Relaxed structures: Al2MnCu

In Al2MnCu, one Cu atom in 8 was replaced by Co or Ni. All runs used one cell of 32 atoms, in which the atoms and the lattice relaxed.

Co substituting for Cu in Al2MnCu (P4/mmm), 1 in 8, spin-polarized, relaxed in PBEsol (VASP):
{"group": "I4/mmm", "cell": {"a": 7.899, "c": 12.95}, "sites": [["Al", "16n", 0, 0.2456, 0.1237], ["Al", "16n", 0, 0.2507, 0.3741], ["Co", "2a", 0, 0, 0], ["Cu", "2b", 0, 0, 0.5], ["Cu", "4c", 0, 0.5, 0], ["Cu", "8h", 0.2492, 0.2492, 0], ["Mn", "4d", 0, 0.5, 0.25], ["Mn", "4e", 0, 0, 0.25], ["Mn", "8f", 0.25, 0.25, 0.25]]}

Ni substituting for Cu in Al2MnCu (P4/mmm), 1 in 8, spin-polarized, relaxed in PBEsol (VASP):
{"group": "I4/mmm", "cell": {"a": 7.892, "c": 13.013}, "sites": [["Al", "16n", 0, 0.2469, 0.1245], ["Al", "16n", 0, 0.2506, 0.3741], ["Cu", "2b", 0, 0, 0.5], ["Cu", "4c", 0, 0.5, 0], ["Cu", "8h", 0.2496, 0.2496, 0], ["Mn", "4d", 0, 0.5, 0.25], ["Mn", "4e", 0, 0, 0.2507], ["Mn", "8f", 0.25, 0.25, 0.25], ["Ni", "2a", 0, 0, 0]]}
